Computed properties of CaCd2S3 (C2/m)

This crystal was derived from CaMg2S3 (Immm) by rearranging the Mg and Ca atoms into a pattern of space group C2/m, then replacing Mg by Cd.

We optimised the atoms and lattice with plane-wave PBEsol, keeping the symmetry. For comparison we relaxed it with the hybrid HSE06 and the machine-learned potential PET-OMat-S.

Computing times, on virtual CPUs of a shared AMD EPYC server
Method | k-points | One run
PBEsol | 5×5×4 | 62 s on 1 CPU
r2SCAN | 5×5×4 | 50 s on 1 CPU
HSE06 | 3×3×3 | 58 s on 2 CPUs
HSE12 | 3×3×3 | 68 s on 2 CPUs
PET-OMat-S | n/a | under 1 s on 1 CPU
One run is the wall time to compute the 12-atom cell from scratch, at fixed geometry with those k-points, plus any analysis of its bands, orbitals and charges, which differs between methods. Semilocal runs correct the energies, forces and stresses of HSE06 and HSE12 for a coarse k-mesh, and a single run's time leaves them out.

The formation energy's elemental references include the S8 molecule. The HSE06 k-mesh is coarse, which can put its gap about 0.05 eV off.

data_CaCd2S3
_symmetry_space_group_name_H-M 'C2/m'
_symmetry_Int_Tables_number 12
_cell_length_a 6.729
_cell_length_b 11.662
_cell_length_c 6.672
_cell_angle_alpha 90
_cell_angle_beta 109.53
_cell_angle_gamma 90
loop_
_atom_site_label
_atom_site_fract_x
_atom_site_fract_y
_atom_site_fract_z
Cd1 0 0 0.5
Cd2 0 0.5 0
Cd3 0 0.1657 0
Ca1 0 0.333 0.5
S1 0.2499 0.3373 0.239
S2 0.2388 0 0.2467

Ca has 6 S at 2.78 to 2.80 Å; Cd has 6 S at 2.68 to 2.78 Å.

At 0 K, PBEsol finds no imaginary vibration at the zone centre.

Property | Method and value
Band gap (eV) | PBEsol gives 1.58, HSE06 gives 2.62
Formation energy (eV/atom) | PBEsol gives −1.104, HSE06 gives −1.203, PET-OMat-S gives −1.046
Volume per atom (Å³) | PBEsol gives 20.56, HSE06 gives 21.22, PET-OMat-S gives 21.70
Mean static permittivity | PBEsol gives 22.8
Bulk modulus (GPa) | PBEsol gives 75, HSE06 gives 72, PET-OMat-S gives 63
Harmonic-mean electron mass (m_e) | PBEsol gives 0.419

In PBEsol the gap is indirect; the valence edge is mainly S p; the conduction edge is mainly Cd s.